Computed properties of Sc3Zn2Ga (P-3m1)

The starting structure is a calculated one from the Alexandria database (agm005716523).

r2SCAN: meta-GGA DFT, gave the structure
PBEsol: plane-wave DFT, relaxed for itself

Computing times, on virtual CPUs of a shared AMD EPYC server
Method | k-points | One run
r2SCAN | 9×9×6 | 28 s on 1 CPU
PBEsol | 9×9×6 | 17 s on 1 CPU
r2SCAN+SOC | 9×9×6 | 60 s on 1 CPU
HSE06 | 7×7×5 | 28 s on 4 CPUs
One run is the wall time to compute the 6-atom cell from scratch, at fixed geometry with those k-points, plus any analysis of its bands, orbitals and charges, which differs between methods.

The plasma energy is the unscreened one, from the bands' slopes on the Fermi surface, which was sampled on a fine grid of its own, and not on the k-mesh. It is not the plasmon's energy, which is shifted by transitions between bands. Among metals that have been measured, Drude fits to optical data mostly come within 10% of such values for simple and noble metals. They are up to about 40% lower for transition metals and their compounds, and lower still for strongly correlated ones. The mean over directions is a root mean square. The resistivity is only the part that phonons cause in a perfect, ordered crystal, by the Boltzmann equation with harmonic phonons and no thermal expansion. In tests, half of 74 compounds measured 1.1 to 2 times r2SCAN's value, or 1.2 to 2.1 times PBEsol's, in part from their defects. A quarter measured more, carbides often several times as much, and a few about a third less than was computed. The mean over directions is the inverse of the mean conductivity, and is near a polycrystal's value.

The crystal is trigonal (P-3m1). Its primitive cell in extended XYZ format, in Å:
6
Lattice="4.7109 0 0 -2.3555 4.0798 0 0 0 5.7773" pbc="T T T"
Sc 0 0 0
Sc 0 2.72 1.937
Sc 2.355 1.36 3.841
Zn 0 2.72 4.894
Zn 2.355 1.36 0.884
Ga 0 0 2.889

Method | Formation energy (eV/atom) | Volume per atom (Å³) | Resistivity from phonons at 300 K (mean over directions), in μΩ cm | Drude plasma energy (mean over directions), in eV
r2SCAN | −0.525 | 18.51 | 27.1 | 3.59
PBEsol | −0.492 | 18.02 | 29.8 | 3.58

It has no band gap in r2SCAN, and the states at the Fermi level are mainly Sc d. It has none in HSE06 either.

At 0 K, r2SCAN finds no imaginary vibration in a supercell of 108 atoms.